Relaxed structures: Zr3Ti3In2C2

Biaxial strain was applied to Zr3Ti3In2C2 in the (001) plane. Positive strain is tensile. The atoms and the rest of the lattice relaxed, so that the only stress is the imposed one.

Zr3Ti3In2C2 (P-4m2), relaxed in PBE (GPAW):
{"group": "P-4m2", "cell": {"a": 4.425, "c": 8.814}, "sites": [["C", "2f", 0.5, 0.5, 0.2588], ["In", "1a", 0, 0, 0], ["In", "1d", 0, 0, 0.5], ["Ti", "1c", 0.5, 0.5, 0.5], ["Ti", "2g", 0, 0.5, 0.2604], ["Zr", "1b", 0.5, 0.5, 0], ["Zr", "2g", 0, 0.5, 0.741]]}

Zr3Ti3In2C2 (P-4m2), +0.75% biaxial strain in the (001) plane, relaxed in PBE (GPAW):
{"group": "P-4m2", "cell": {"a": 4.458, "c": 8.78}, "sites": [["C", "2f", 0.5, 0.5, 0.2589], ["In", "1a", 0, 0, 0], ["In", "1d", 0, 0, 0.5], ["Ti", "1c", 0.5, 0.5, 0.5], ["Ti", "2g", 0, 0.5, 0.2607], ["Zr", "1b", 0.5, 0.5, 0], ["Zr", "2g", 0, 0.5, 0.7407]]}

Zr3Ti3In2C2 (P-4m2), +1.5% biaxial strain in the (001) plane, relaxed in PBE (GPAW):
{"group": "P-4m2", "cell": {"a": 4.491, "c": 8.747}, "sites": [["C", "2f", 0.5, 0.5, 0.2589], ["In", "1a", 0, 0, 0], ["In", "1d", 0, 0, 0.5], ["Ti", "1c", 0.5, 0.5, 0.5], ["Ti", "2g", 0, 0.5, 0.261], ["Zr", "1b", 0.5, 0.5, 0], ["Zr", "2g", 0, 0.5, 0.7404]]}

Zr3Ti3In2C2 (P-4m2), +2.25% biaxial strain in the (001) plane, relaxed in PBE (GPAW):
{"group": "P-4m2", "cell": {"a": 4.524, "c": 8.715}, "sites": [["C", "2f", 0.5, 0.5, 0.259], ["In", "1a", 0, 0, 0], ["In", "1d", 0, 0, 0.5], ["Ti", "1c", 0.5, 0.5, 0.5], ["Ti", "2g", 0, 0.5, 0.2614], ["Zr", "1b", 0.5, 0.5, 0], ["Zr", "2g", 0, 0.5, 0.7401]]}

Zr3Ti3In2C2 (P-4m2), +2.25% biaxial strain in the (001) plane, other dimensions held, relaxed in PBE (GPAW):
{"group": "P-4m2", "cell": {"a": 4.524, "c": 8.814}, "sites": [["C", "2f", 0.5, 0.5, 0.2589], ["In", "1a", 0, 0, 0], ["In", "1d", 0, 0, 0.5], ["Ti", "1c", 0.5, 0.5, 0.5], ["Ti", "2g", 0, 0.5, 0.2613], ["Zr", "1b", 0.5, 0.5, 0], ["Zr", "2g", 0, 0.5, 0.7402]]}
